ZnYAl4 (P-3m1)

This crystal was built from MgYAl4 (P-3m1) by replacing Mg by Zn.

How was it computed?
Structure relaxed by r2SCAN in our DFT code. Relaxed separately: PBEsol (our DFT code) and the machine-learned potential PET-OMat-S.

Computing times, on virtual CPUs of a shared AMD EPYC server
Method | k-points | One run
r2SCAN (our DFT code) | 7×7×4 | 48 s on 1 CPU
PBEsol (our DFT code) | 7×7×4 | 21 s on 1 CPU
SCAN (VASP) | 7×7×4 | not given
HSE06 (our DFT code) | 7×7×4 | 40 s on 6 CPUs
HSE12s (our DFT code) | 7×7×4 | 42 s on 6 CPUs
PET-OMat-S | n/a | under 1 s on 1 CPU
One run is the wall time to compute the 12-atom cell from scratch, at fixed geometry with those k-points, plus any analysis of its bands, orbitals and charges, which differs between methods.

A machine-learned potential finds that this structure, once disturbed, distorts and gains at least 25 meV per atom. The density of states is a broadened average over interpolated bands, and can be 20% or more from the value at the Fermi level itself.

Where are the atoms?
{"space_group": "P-3m1 (No. 164)", "abc_angstrom": [5.551, 5.551, 8.394], "angles": [90, 90, 120], "sites": [["Zn", "2d", 0.3333, 0.6667, 0.4452], ["Al", "1a", 0, 0, 0], ["Al", "1b", 0, 0, 0.5], ["Al", "6i", 0.3467, 0.1733, 0.258], ["Y", "2d", 0.3333, 0.6667, 0.072]]}

What does the calculation predict?
Formation energy (eV/atom): r2SCAN gives −0.171, PBEsol gives −0.163, PET-OMat-S gives −0.186
Volume per atom (Å³): r2SCAN gives 18.67, PBEsol gives 18.48, PET-OMat-S gives 19.08
Density of states within 0.4 eV of E_F (states/eV per atom): r2SCAN gives 0.44, PBEsol gives 0.47
Highest phonon at Γ (cm⁻¹): PBEsol gives 434, PET-OMat-S gives 408

It has no band gap in r2SCAN, and the states at the Fermi level are mainly Al p and Y d. It has none in HSE06 or HSE12s either.

What is known of its stability?
At 0 K, PBEsol finds it unstable against strain.